Crystal record: PbLaTi2O6 (R32)

PbLaTi2O6 was modelled from SrLaFe2O6 (R32) by replacing Sr by Pb, then replacing Fe by Ti.

We optimised the atoms and lattice with plane-wave PBEsol in our DFT code, keeping the symmetry. For comparison we relaxed it with the machine-learned potential PET-OMat-S.

Computing times, on virtual CPUs of a shared Intel Xeon (Granite Rapids) server
Method | k-points | One run
PBEsol (our DFT code) | 8×8×8 | 92 s on 1 CPU
SCAN (VASP) | 8×8×8 | not given
PET-OMat-S | n/a | under 1 s on 1 CPU
One run is the wall time to compute the 10-atom cell from scratch, at fixed geometry with those k-points, plus any analysis of its bands, orbitals and charges, which differs between methods.

The density of states is a broadened average over interpolated bands, and can be 20% or more from the value at the Fermi level itself.

The crystal is trigonal (R32). Its primitive cell in extended XYZ format, in Å:
10
Lattice="2.7778 1.6038 4.4882 -2.7778 1.6038 4.4882 0 -3.2075 4.4882" pbc="T T T"
O -0.223 1.604 4.488
O 1.501 -0.608 4.488
O -1.277 -0.995 4.488
O 1.242 2.151 6.732
O 1.242 -2.151 6.732
O -2.484 0 6.732
Ti 0 0 3.369
Ti 0 0 10.096
Pb 0 0 0
La 0 0 6.732

Formation energy (eV/atom): PBEsol gives −2.875
Volume per atom (Å³): PBEsol gives 12.00, PET-OMat-S gives 12.52
Bulk modulus (GPa): PET-OMat-S gives 174
Density of states at E_F (states/eV per atom): PBEsol gives 0.29

It has no band gap in PBEsol, and the states at the Fermi level are mainly Ti d.

At 0 K, PET-OMat-S finds no imaginary vibration in a supercell of 80 atoms.